Relaxed structures: La4GeAsSe2

The As and Se atoms of La4GeAsSe2 were arranged in different patterns on the sites that they share. All patterns used one cell of 16 atoms with 6 of these sites, and the atoms and the lattice relaxed.

La4GeAsSe2 (P2/m), relaxed in r2SCAN (VASP):
{"group": "P2/m", "cell": {"a": 7.576, "b": 4.374, "c": 7.577, "beta": 109.46}, "sites": [["As", "1e", 0.5, 0.5, 0], ["Ge", "1a", 0, 0, 0], ["La", "2m", 0.2515, 0, 0.7603], ["La", "2n", 0.245, 0.5, 0.2398], ["Se", "1f", 0, 0.5, 0.5], ["Se", "1g", 0.5, 0, 0.5]]}

La4GeAsSe2 (Cmmm), relaxed in r2SCAN (VASP):
{"group": "Cmmm", "cell": {"a": 8.744, "b": 12.304, "c": 4.371}, "sites": [["As", "2b", 0, 0.5, 0], ["Ge", "2a", 0, 0, 0], ["La", "4h", 0.2485, 0, 0.5], ["La", "4i", 0, 0.2484, 0], ["Se", "4f", 0.25, 0.25, 0.5]]}

La4GeAsSe2 (Cmmm), relaxed in PBEsol (VASP):
{"group": "Cmmm", "cell": {"a": 8.617, "b": 12.135, "c": 4.305}, "sites": [["As", "2b", 0, 0.5, 0], ["Ge", "2a", 0, 0, 0], ["La", "4h", 0.2498, 0, 0.5], ["La", "4i", 0, 0.2494, 0], ["Se", "4f", 0.25, 0.25, 0.5]]}

La4GeAsSe2 (Imma), Imma order with 62% unlike pairs, relaxed in PBEsol (VASP):
{"group": "Imma", "cell": {"a": 8.629, "b": 12.19, "c": 8.604}, "sites": [["As", "4b", 0, 0, 0.5], ["Ge", "4d", 0.25, 0.25, 0.75], ["La", "4e", 0, 0.25, 0.5041], ["La", "4e", 0, 0.25, 0.9939], ["La", "8g", 0.25, 0.0031, 0.75], ["Se", "4a", 0, 0, 0], ["Se", "4c", 0.25, 0.25, 0.25]]}

La4GeAsSe2 (Imma), Imma order with 46% unlike pairs, relaxed in r2SCAN (VASP):
{"group": "Imma", "cell": {"a": 8.746, "b": 8.754, "c": 12.372}, "sites": [["As", "4d", 0.25, 0.25, 0.75], ["Ge", "4a", 0, 0, 0], ["La", "8h", 0, 0.0061, 0.7546], ["La", "8i", 0.2424, 0.25, 0.9974], ["Se", "4b", 0, 0, 0.5], ["Se", "4c", 0.25, 0.25, 0.25]]}

La4GeAsSe2 (Imma), Imma order with 46% unlike pairs, relaxed in PBEsol (VASP):
{"group": "Imma", "cell": {"a": 8.612, "b": 8.634, "c": 12.191}, "sites": [["As", "4d", 0.25, 0.25, 0.75], ["Ge", "4a", 0, 0, 0], ["La", "8h", 0, 0.0048, 0.7531], ["La", "8i", 0.2448, 0.25, 0.998], ["Se", "4b", 0, 0, 0.5], ["Se", "4c", 0.25, 0.25, 0.25]]}
